Relaxed structures: Hf2PdAu3

In Hf2PdAu3, every Au atom was replaced by Cu, Ag or Pt. Each began in the structure of Hf2PdAu3, and the atoms and the lattice relaxed within its symmetry.

Hf2PdAu3 (P4mm), relaxed in r2SCAN+D3(BJ)+SOC:
{"group": "P4mm", "cell": {"a": 3.498, "c": 8.613}, "sites": [["Au", "1a", 0, 0, 0.6594], ["Au", "1b", 0.5, 0.5, 0.1639], ["Au", "1b", 0.5, 0.5, 0.83], ["Hf", "1a", 0, 0, 0], ["Hf", "1b", 0.5, 0.5, 0.4901], ["Pd", "1a", 0, 0, 0.3308]]}

Hf2PdCu3 (P4mm), relaxed in PBEsol:
{"group": "P4mm", "cell": {"a": 3.318, "c": 8.256}, "sites": [["Cu", "1a", 0, 0, 0.6727], ["Cu", "1b", 0.5, 0.5, 0.16], ["Cu", "1b", 0.5, 0.5, 0.8221], ["Hf", "1a", 0, 0, 0.994], ["Hf", "1b", 0.5, 0.5, 0.4985], ["Pd", "1a", 0, 0, 0.3268]]}

Hf2PdCu3 (P4mm), relaxed in r2SCAN+D3(BJ)+SOC:
{"group": "P4mm", "cell": {"a": 3.313, "c": 8.265}, "sites": [["Cu", "1a", 0, 0, 0.6731], ["Cu", "1b", 0.5, 0.5, 0.1594], ["Cu", "1b", 0.5, 0.5, 0.8219], ["Hf", "1a", 0, 0, 0.994], ["Hf", "1b", 0.5, 0.5, 0.4988], ["Pd", "1a", 0, 0, 0.3268]]}

Hf2PdAg3 (P4mm), relaxed in r2SCAN+D3(BJ)+SOC:
{"group": "P4mm", "cell": {"a": 3.475, "c": 8.758}, "sites": [["Ag", "1a", 0, 0, 0.6645], ["Ag", "1b", 0.5, 0.5, 0.1653], ["Ag", "1b", 0.5, 0.5, 0.825], ["Hf", "1a", 0, 0, 0.0003], ["Hf", "1b", 0.5, 0.5, 0.4852], ["Pd", "1a", 0, 0, 0.3338]]}

Hf2PdPt3 (P4mm), relaxed in r2SCAN+D3(BJ)+SOC:
{"group": "P4mm", "cell": {"a": 3.414, "c": 8.645}, "sites": [["Hf", "1a", 0, 0, 0.9956], ["Hf", "1b", 0.5, 0.5, 0.4986], ["Pd", "1a", 0, 0, 0.3322], ["Pt", "1a", 0, 0, 0.6525], ["Pt", "1b", 0.5, 0.5, 0.1589], ["Pt", "1b", 0.5, 0.5, 0.8362]]}

Hf2PdPt3 (P4mm), held on the lattice of Hf2PdAu3, relaxed in r2SCAN:
{"group": "P4mm", "cell": {"a": 3.523, "c": 8.667}, "sites": [["Hf", "1a", 0, 0, 0.9951], ["Hf", "1b", 0.5, 0.5, 0.5006], ["Pd", "1a", 0, 0, 0.3317], ["Pt", "1a", 0, 0, 0.6513], ["Pt", "1b", 0.5, 0.5, 0.1582], ["Pt", "1b", 0.5, 0.5, 0.8371]]}

Hf2PdPt3 (P4mm), held on the lattice of Hf2PdAu3, relaxed in PBEsol:
{"group": "P4mm", "cell": {"a": 3.498, "c": 8.615}, "sites": [["Hf", "1a", 0, 0, 0.9954], ["Hf", "1b", 0.5, 0.5, 0.4996], ["Pd", "1a", 0, 0, 0.3316], ["Pt", "1a", 0, 0, 0.6523], ["Pt", "1b", 0.5, 0.5, 0.1588], ["Pt", "1b", 0.5, 0.5, 0.8364]]}

Hf2PdPt3 (P4mm), held on the lattice of Hf2PdAu3, relaxed in r2SCAN+D3(BJ)+SOC:
{"group": "P4mm", "cell": {"a": 3.498, "c": 8.612}, "sites": [["Hf", "1a", 0, 0, 0.9952], ["Hf", "1b", 0.5, 0.5, 0.5001], ["Pd", "1a", 0, 0, 0.3314], ["Pt", "1a", 0, 0, 0.6525], ["Pt", "1b", 0.5, 0.5, 0.1586], ["Pt", "1b", 0.5, 0.5, 0.8363]]}
